Relaxed structures: In7P3As4

In In7P3As4, one As atom in 8 (site 2 of 2) was replaced by Ge, Sn or Te. All runs used one cell of 28 atoms, in which the atoms and the lattice relaxed.

Ge substituting for As (site 2 of 2) in In7P3As4 (R3), 1 in 8, spin-polarized, relaxed in r2SCAN:
28
Lattice="0.0078 6.5003 6.9639 5.6365 3.2532 -6.9603 -5.6215 3.2355 -6.9565" pbc="T T T"
In -0.013 6.518 -11.337
In -0.799 4.225 -7.788
In 2.387 6.943 -7.773
In -1.554 8.31 -7.813
P 1.589 4.637 -6.962
P -2.402 6.038 -6.937
P 0.826 8.8 -6.938
In 1.651 4.567 -4.388
In -2.454 6.065 -4.376
In 0.893 8.826 -4.379
P 0.799 2.313 -3.477
As -3.212 3.706 -3.457
As 0.013 6.487 -3.537
P -4.016 7.893 -3.48
P 3.244 9.299 -3.474
As -0.779 10.662 -3.464
Ge 4.012 5.12 -3.45
In 0.865 2.344 -0.908
In 0.027 6.504 -0.904
In -4.021 7.804 -0.915
In 3.183 9.332 -0.906
As -0.791 4.182 0.021
As 2.44 6.973 0.034
As -1.608 8.355 0.019
In -0.794 4.181 2.675
In 2.378 6.963 2.669
In -1.567 8.319 2.658
As 0.015 6.492 6.905

Ge substituting for As (site 2 of 2) in In7P3As4 (R3), 1 in 8, spin-polarized, relaxed in PBEsol:
28
Lattice="0.0086 6.4729 6.9334 5.6094 3.2386 -6.9284 -5.5965 3.2212 -6.9261" pbc="T T T"
In -0.017 6.49 -11.287
In -0.796 4.208 -7.753
In -1.545 8.272 -7.773
In 2.374 6.912 -7.735
P 1.58 4.616 -6.931
P -2.392 6.012 -6.906
P 0.821 8.761 -6.906
In 1.641 4.543 -4.371
In -2.447 6.04 -4.358
In 0.891 8.788 -4.36
P 0.795 2.304 -3.461
As 0.013 6.456 -3.526
P -3.999 7.859 -3.466
P 3.229 9.259 -3.456
As -3.198 3.69 -3.44
Ge 3.991 5.1 -3.432
As -0.775 10.614 -3.449
In 0.862 2.335 -0.905
In 0.028 6.476 -0.904
In -4.003 7.766 -0.915
In 3.167 9.294 -0.902
As -0.787 4.164 0.025
As 2.431 6.942 0.036
As -1.6 8.319 0.02
In -1.559 8.283 2.649
In -0.791 4.168 2.666
In 2.365 6.934 2.661
As 0.017 6.464 6.874

Sn substituting for As (site 2 of 2) in In7P3As4 (R3), 1 in 8, spin-polarized, relaxed in r2SCAN:
28
Lattice="0.0117 6.5342 7.0001 5.6617 3.2713 -6.9946 -5.6511 3.2516 -6.9951" pbc="T T T"
In 0.07 6.456 -11.445
In -0.819 4.242 -7.845
In 2.39 6.974 -7.802
In -1.557 8.353 -7.724
P 1.574 4.653 -7.026
P -2.423 6.051 -6.951
P 0.852 8.852 -6.95
In 1.539 4.558 -4.457
In -2.487 6.095 -4.39
In 0.914 8.853 -4.391
As -0.013 6.523 -3.564
P 0.78 2.305 -3.482
As -3.207 3.723 -3.462
Sn 4.03 5.146 -3.467
P -4.012 7.96 -3.506
P 3.255 9.373 -3.478
As -0.773 10.687 -3.49
In 0.866 2.368 -0.904
In 0.027 6.547 -0.924
In -4.03 7.84 -0.936
In 3.206 9.378 -0.901
As -0.795 4.223 -0.002
As -1.614 8.398 0.016
As 2.438 7.024 0.053
In -0.755 4.319 2.649
In 2.4 7.024 2.688
In -1.577 8.364 2.668
As 0.033 6.519 6.911

Sn substituting for As (site 2 of 2) in In7P3As4 (R3), 1 in 8, spin-polarized, relaxed in PBEsol:
28
Lattice="0.0113 6.5038 6.9675 5.6359 3.2545 -6.9608 -5.6257 3.2356 -6.9614" pbc="T T T"
In 0.07 6.427 -11.39
In -0.815 4.222 -7.808
In 2.376 6.937 -7.761
In -1.548 8.311 -7.685
P 1.566 4.628 -6.991
P -2.411 6.022 -6.919
P 0.847 8.809 -6.917
In 1.531 4.532 -4.436
In -2.479 6.067 -4.371
In 0.913 8.812 -4.371
As -0.013 6.49 -3.552
P 0.777 2.294 -3.463
Sn 4.011 5.122 -3.451
P -3.994 7.923 -3.489
P 3.239 9.328 -3.458
As -0.769 10.635 -3.473
As -3.192 3.705 -3.442
In 0.865 2.358 -0.9
In 0.026 6.515 -0.924
In -4.013 7.799 -0.934
In 3.19 9.334 -0.895
As -0.793 4.202 0.004
As -1.607 8.357 0.018
As 2.426 6.988 0.053
In -0.752 4.305 2.642
In 2.388 6.992 2.677
In -1.569 8.325 2.66
As 0.034 6.488 6.877

Te substituting for As (site 2 of 2) in In7P3As4 (R3), 1 in 8, relaxed in r2SCAN:
28
Lattice="0.0323 6.5579 7.0107 5.6945 3.2844 -6.9897 -5.7196 3.2617 -7.0207" pbc="T T T"
In 0.136 6.383 -11.483
In -0.819 4.239 -7.846
In 2.383 6.999 -7.807
In -1.59 8.397 -7.605
P 1.589 4.667 -7.033
P -2.451 6.065 -7
P 0.845 8.895 -6.984
In 1.404 4.568 -4.485
In -2.505 6.12 -4.423
In 0.909 8.893 -4.408
As -0.034 6.565 -3.556
P 0.793 2.297 -3.481
As -3.229 3.748 -3.473
Te 4.058 5.157 -3.477
P -4.056 7.97 -3.51
P 3.261 9.405 -3.474
As -0.802 10.712 -3.486
In 0.889 2.38 -0.899
In -0.001 6.558 -0.906
In -4.059 7.897 -0.93
In 3.246 9.405 -0.891
As -0.822 4.208 -0.013
As 2.433 7.051 0.036
As -1.63 8.428 0.018
In -0.71 4.463 2.605
In 2.44 7.034 2.686
In -1.57 8.398 2.676
As 0.037 6.562 6.92

Te substituting for As (site 2 of 2) in In7P3As4 (R3), 1 in 8, relaxed in PBEsol:
28
Lattice="0.0209 6.53 6.9815 5.6584 3.2794 -6.9781 -5.6631 3.2581 -6.9919" pbc="T T T"
In 0.145 6.373 -11.453
In -0.802 4.232 -7.82
In 2.367 6.98 -7.791
In -1.569 8.374 -7.591
P 1.592 4.66 -7.013
P -2.417 6.053 -6.978
P 0.852 8.875 -6.971
In 1.399 4.552 -4.478
In -2.485 6.105 -4.416
In 0.906 8.868 -4.409
As -0.025 6.55 -3.551
P 0.797 2.293 -3.471
As -3.192 3.744 -3.457
Te 4.034 5.146 -3.472
P -4.016 7.948 -3.497
P 3.24 9.38 -3.473
As -0.789 10.68 -3.478
In 0.884 2.373 -0.904
In -0.005 6.534 -0.912
In -4.031 7.869 -0.931
In 3.216 9.375 -0.904
As -0.814 4.195 -0.015
As 2.414 7.031 0.028
As -1.616 8.403 0.017
In -0.715 4.441 2.595
In 2.41 7.002 2.666
In -1.564 8.364 2.662
As 0.03 6.539 6.889
